Relaxed structures: Ga5AlN5P

One point defect at a time was put into Ga5AlN5P: N vacancy (site 3 of 5); P-on-N antisite (site 5 of 5). The perfect cell has 36 atoms. Its lattice was held, and the atoms relaxed.

A neutral N vacancy (site 3 of 5) in Ga5AlN5P (Cm), 36-atom cell, relaxed in r2SCAN:
35
Lattice="2.0693 0 -7.5237 -6.0723 4.9149 0.0112 6.0723 4.9149 -0.0112" pbc="T T T"
Ga 5.271 3.277 -7.378
Ga -0.771 4.905 -7.338
Ga 5.301 6.563 -7.349
Ga 2.5 1.627 -6.781
Ga 2.5 4.926 -6.781
Ga 2.538 8.191 -6.713
N -3.632 4.913 -5.554
N 2.44 6.556 -5.565
P -0.355 1.739 -5.111
P 5.457 3.277 -5.132
P -0.355 4.814 -5.111
Ga 1.173 3.277 -4.476
Ga 6.871 4.886 -4.508
Ga 0.799 6.582 -4.497
Ga -2.357 4.895 -4.021
Ga 3.715 6.573 -4.033
Ga 3.543 3.277 -3.924
N -2.518 3.277 -2.911
N 3.568 4.963 -2.88
N -2.504 6.505 -2.869
N -5.125 4.899 -2.522
N 0.948 6.569 -2.533
N 0.955 3.277 -2.438
Al 1.853 8.191 -2.057
Al 1.839 1.616 -2.046
Al 1.839 4.937 -2.046
Ga -0.884 3.277 -1.721
Ga 5.183 4.907 -1.727
Ga -0.889 6.561 -1.716
N -1.029 1.626 -0.627
N -1.029 4.927 -0.627
N -1.017 8.191 -0.587
N -3.904 3.277 -0.211
N 2.177 4.945 -0.214
N -3.895 6.523 -0.203

A neutral N vacancy (site 3 of 5) in Ga5AlN5P (Cm), 36-atom cell, relaxed in PBEsol:
35
Lattice="2.0716 0 -7.527 -6.0713 4.9096 0.0134 6.0713 4.9096 -0.0134" pbc="T T T"
Ga 5.272 3.273 -7.394
Ga 5.301 6.554 -7.359
Ga -0.77 4.902 -7.345
Ga 2.5 1.63 -6.769
Ga 2.5 4.916 -6.769
Ga 2.538 8.183 -6.712
N 2.442 6.55 -5.562
N -3.629 4.906 -5.549
P -0.354 1.745 -5.118
P 5.453 3.273 -5.147
P -0.354 4.801 -5.118
Ga 1.196 3.273 -4.496
Ga 6.871 4.881 -4.512
Ga 0.799 6.575 -4.498
Ga -2.353 4.889 -4.02
Ga 3.718 6.567 -4.033
Ga 3.553 3.273 -3.926
N -2.514 3.273 -2.906
N 3.572 4.959 -2.881
N -2.499 6.497 -2.867
N 0.953 3.273 -2.454
N -5.13 4.894 -2.523
N 0.942 6.562 -2.536
Al 1.835 1.615 -2.051
Al 1.835 4.931 -2.051
Al 1.85 8.183 -2.058
Ga -0.881 3.273 -1.724
Ga 5.186 4.903 -1.728
Ga -0.886 6.553 -1.714
N -1.026 1.628 -0.621
N -1.026 4.918 -0.621
N -1.015 8.183 -0.585
N -3.907 3.273 -0.205
N 2.171 4.937 -0.211
N -3.9 6.519 -0.198

A neutral P-on-N antisite (site 5 of 5) in Ga5AlN5P (Cm), 36-atom cell, relaxed in r2SCAN:
36
Lattice="2.0693 0 -7.5237 -6.0723 4.9149 0.0112 6.0723 4.9149 -0.0112" pbc="T T T"
Ga -0.811 4.915 -7.358
Ga 5.465 3.057 -7.349
Ga 5.465 6.772 -7.349
Ga 2.567 1.647 -6.695
Ga 2.567 8.183 -6.695
Ga 2.293 4.915 -6.571
N -3.619 4.915 -5.565
N 2.384 3.237 -5.526
N 2.384 6.593 -5.526
P -0.473 1.638 -5.12
P -0.463 4.915 -5.121
P -0.473 8.192 -5.12
Ga 0.797 3.24 -4.45
Ga 6.916 4.915 -4.509
Ga 0.797 6.59 -4.45
Ga 3.668 3.259 -4.042
Ga -2.402 4.915 -4.001
Ga 3.668 6.571 -4.042
N 3.584 4.915 -2.979
N -2.515 3.275 -2.899
N -2.515 6.554 -2.899
N 0.956 3.266 -2.539
N -5.116 4.915 -2.526
N 0.956 6.564 -2.539
Al 1.84 4.915 -2.249
Al 1.843 1.635 -2.052
Al 1.843 8.195 -2.052
Ga -0.86 3.304 -1.729
Ga 5.179 4.915 -1.727
Ga -0.86 6.526 -1.729
N -0.908 1.677 -0.621
N -1.071 4.915 -0.594
N -0.908 8.153 -0.621
N -3.896 3.324 -0.213
N -3.896 6.506 -0.213
P 2.202 4.915 -0.098

A neutral P-on-N antisite (site 5 of 5) in Ga5AlN5P (Cm), 36-atom cell, relaxed in PBEsol:
36
Lattice="2.0716 0 -7.527 -6.0713 4.9096 0.0134 6.0713 4.9096 -0.0134" pbc="T T T"
Ga 5.472 3.05 -7.364
Ga -0.808 4.91 -7.364
Ga 5.472 6.77 -7.364
Ga 2.57 1.646 -6.695
Ga 2.57 8.173 -6.695
Ga 2.285 4.91 -6.567
N -3.612 4.91 -5.566
N 2.385 3.231 -5.528
N 2.385 6.588 -5.528
P -0.478 1.631 -5.132
P -0.46 4.91 -5.127
P -0.478 8.188 -5.132
Ga 6.922 4.91 -4.514
Ga 0.798 3.23 -4.449
Ga 0.798 6.589 -4.449
Ga 3.667 3.256 -4.042
Ga -2.397 4.91 -4
Ga 3.667 6.563 -4.042
N 3.588 4.91 -2.977
N -2.51 3.272 -2.897
N -2.51 6.548 -2.897
N 0.953 3.262 -2.538
N -5.12 4.91 -2.528
N 0.953 6.557 -2.538
Al 1.84 4.91 -2.245
Al 1.841 1.632 -2.054
Al 1.841 8.187 -2.054
Ga -0.857 3.301 -1.731
Ga 5.179 4.91 -1.73
Ga -0.857 6.518 -1.731
N -0.901 1.674 -0.622
N -1.07 4.91 -0.593
N -0.901 8.145 -0.622
N -3.898 3.32 -0.209
N -3.898 6.499 -0.209
P 2.2 4.91 -0.086
